Relaxed structures: V3Sn

In V3Sn, one Sn atom in 8 was replaced by Sc or Rh. All runs used one cell of 32 atoms, in which the atoms and the lattice relaxed.

Sc substituting for Sn in V3Sn (Pm-3n), 1 in 8, relaxed in r2SCAN:
{"group": "Im-3", "cell": {"a": 9.874}, "sites": [["Sc", "2a", 0, 0, 0], ["Sn", "6b", 0, 0, 0.5], ["Sn", "8c", 0.25, 0.25, 0.25], ["V", "24g", 0, 0.1254, 0.25], ["V", "24g", 0, 0.3756, 0.2493]]}

Sc substituting for Sn in V3Sn (Pm-3n), 1 in 8, relaxed in PBEsol:
{"group": "Im-3", "cell": {"a": 9.8}, "sites": [["Sc", "2a", 0, 0, 0], ["Sn", "6b", 0, 0, 0.5], ["Sn", "8c", 0.25, 0.25, 0.25], ["V", "24g", 0, 0.1246, 0.2495], ["V", "24g", 0, 0.3762, 0.2494]]}

Sc substituting for Sn in V3Sn (Pm-3n), 1 in 8, relaxed in HSE06:
{"group": "Im-3", "cell": {"a": 9.824}, "sites": [["Sc", "2a", 0, 0, 0], ["Sn", "6b", 0, 0, 0.5], ["Sn", "8c", 0.25, 0.25, 0.25], ["V", "24g", 0, 0.1263, 0.2513], ["V", "24g", 0, 0.3748, 0.2494]]}

Rh substituting for Sn in V3Sn (Pm-3n), 1 in 8, relaxed in r2SCAN:
{"group": "Im-3", "cell": {"a": 9.822}, "sites": [["Rh", "2a", 0, 0, 0], ["Sn", "6b", 0, 0, 0.5], ["Sn", "8c", 0.25, 0.25, 0.25], ["V", "24g", 0, 0.1202, 0.2448], ["V", "24g", 0, 0.3731, 0.2473]]}

Rh substituting for Sn in V3Sn (Pm-3n), 1 in 8, relaxed in PBEsol:
{"group": "Im-3", "cell": {"a": 9.753}, "sites": [["Rh", "2a", 0, 0, 0], ["Sn", "6b", 0, 0, 0.5], ["Sn", "8c", 0.25, 0.25, 0.25], ["V", "24g", 0, 0.12, 0.2441], ["V", "24g", 0, 0.3736, 0.2477]]}

Rh substituting for Sn in V3Sn (Pm-3n), 1 in 8, relaxed in HSE06:
{"group": "Im-3", "cell": {"a": 9.772}, "sites": [["Rh", "2a", 0, 0, 0], ["Sn", "6b", 0, 0, 0.5], ["Sn", "8c", 0.25, 0.25, 0.25], ["V", "24g", 0, 0.1202, 0.2456], ["V", "24g", 0, 0.3731, 0.2463]]}
